PdPt3Te4 (C2/m)

This crystal was modelled from PdTe (P63/mmc) by replacing 75% of the Pd by Pt in an ordered pattern.

Method
The geometry is from PBEsol (420 eV cutoff) under symmetry constraints. Values from the hybrid HSE06, the machine-learned potential PET-MAD-S 1.6 and r2SCAN follow a separate relaxation.

Computing times, on virtual CPUs of a shared AMD EPYC server
Method | k-points | One run
PBEsol | 9×9×9 | 97 s on 2 CPUs
r2SCAN | 9×9×9 | 2 min on 2 CPUs
HSE06 | 7×7×7 | 3.8 min on 12 CPUs
PET-MAD-S 1.6 | n/a | under 1 s on 1 CPU
One run is the wall time to compute the 8-atom cell from scratch, at fixed geometry with those k-points, plus any analysis of its bands, orbitals and charges, which differs between methods.

HSE06 tends to make a metal's bands too wide and its moments too large, so a GGA is often nearer to measurement. The density of states is a broadened average over interpolated bands, and can be 20% or more from the value at the Fermi level itself.

Structure
The crystal is monoclinic (C2/m). Its primitive cell in fractional coordinates:
a, b, c = 4.208, 6.975, 6.97 Å; α, β, γ = 62.94°, 107.57°, 107.56°
Pt 0 0 0
Pt 0.251 0.2549 0.2471
Pt 0.749 0.7451 0.7529
Pd 0.5 0.5 0.5
Te 0.1258 0.4588 0.7929
Te 0.6273 0.9615 0.2931
Te 0.8742 0.5412 0.2071
Te 0.3727 0.0385 0.7069

Properties
Property | PBEsol | HSE06 | PET-MAD-S 1.6 | r2SCAN
Formation energy (eV/atom) | −0.252 | −0.340 | −0.242 | −0.234
Volume per atom (Å³) | 21.30 | 21.53 | 21.91 | 21.85
Bulk modulus (GPa) | 132 | n/a | n/a | 122
Density of states within 0.4 eV of E_F (states/eV per atom) | 0.53 | 0.42 | n/a | 0.52
Shear modulus (GPa) | 20 | n/a | n/a | 14
Debye temperature from elasticity (K) | 160 | n/a | n/a | 133

It has no band gap in PBEsol, and the states at the Fermi level are mainly Te p and Pt d. It has none in HSE06 either.

Stability
At 0 K, PBEsol finds no imaginary vibration at the zone centre, though PET-MAD-S 1.6 finds almost no stiffness against one strain.